Relaxed structures: TiSi2

Films of TiSi2 with (100) faces were cut to different thicknesses. Each has the bulk's composition, and bare surfaces. The in-plane lattice was held at the bulk's, and all atoms relaxed.

The (100) surface of TiSi2 (Fddd), 7.1 Å film, relaxed in PBEsol (VASP):
18
Lattice="5.8982 -0.0008 0 -0.2227 5.894 0 0 0 18.9528" pbc="T T F"
Ti 2.949 0 6.532
Si 4.574 1.937 6.682
Si 1.101 3.956 6.682
Si 1.846 1.89 7.639
Si 3.829 4.003 7.639
Ti 0 0 7.679
Si 3.853 0.922 8.897
Ti -0.111 2.947 8.876
Si 1.822 4.971 8.897
Si 0.904 0.922 10.055
Ti 2.838 2.947 10.077
Si 4.771 4.971 10.055
Ti 2.949 0 11.273
Si 4.796 1.89 11.314
Si 0.88 4.004 11.314
Si 1.625 1.937 12.271
Si 4.051 3.956 12.271
Ti 0 0 12.421
